Crystal record: Ca5Au4Cd (P4/mmm)

This crystal was modelled from Ca5Au4In (P4/mmm) by replacing In by Mg, then replacing Mg by Cd.

Structure relaxed by r2SCAN in the program VASP. Also run on that structure: the hybrid HSE06 (VASP). Relaxed separately: PBEsol (VASP) and the machine-learned potential SevenNet-0.

Computing times, on virtual CPUs of a shared Intel Xeon server
Method | k-points | One run
r2SCAN (VASP) | 8×8×2 | not given
r2SCAN (GPAW) | 8×8×2 | 4.4 min on 8 CPUs
PBEsol (VASP) | 8×8×2 | not given
OFR2 (VASP) | 8×8×2 | not given
rSCAN (VASP) | 8×8×2 | not given
HSE06 (VASP) | 8×8×2 | not given
SevenNet-0 | n/a | under 1 s on 1 CPU
One run is the wall time to compute the 10-atom cell from scratch, at fixed geometry with those k-points, plus any analysis of its bands, orbitals and charges, which differs between methods. HSE06 (VASP) takes its exact exchange from every second k-point along each axis.

HSE06 tends to make a metal's bands too wide and its moments too large, so a GGA is often nearer to measurement. The density of states is a broadened average over interpolated bands, and can be 20% or more from the value at the Fermi level itself. The k-mesh alone can make changes of about 3% in the density of states, so its trend here is hardly resolved.

Method | Formation energy (eV/atom) | Volume per atom (Å³) | Bulk modulus (GPa) | Density of states at E_F (states/eV per atom)
r2SCAN | −0.731 | 24.33 | n/a | 0.63
HSE06 | n/a | n/a | n/a | 0.45
PBEsol | −0.667 | 23.52 | n/a | 0.64
SevenNet-0 | −0.734 | 25.22 | 43 | n/a

It has no band gap in r2SCAN. It has none in HSE06 either. With 11×11×3 k-points in place of 8×8×2, r2SCAN gives a density of states at E_F of 0.69 states/eV per atom.

At 0 K, SevenNet-0 finds a vibration that is very soft or unstable.

{"space_group": "P4/mmm (No. 123)", "abc_angstrom": [3.654, 3.654, 18.23], "angles": [90, 90, 90], "sites": [["Ca", "1a", 0, 0, 0], ["Ca", "2g", 0, 0, 0.1942], ["Ca", "2g", 0, 0, 0.3882], ["Cd", "1d", 0.5, 0.5, 0.5], ["Au", "2h", 0.5, 0.5, 0.0976], ["Au", "2h", 0.5, 0.5, 0.2935]]}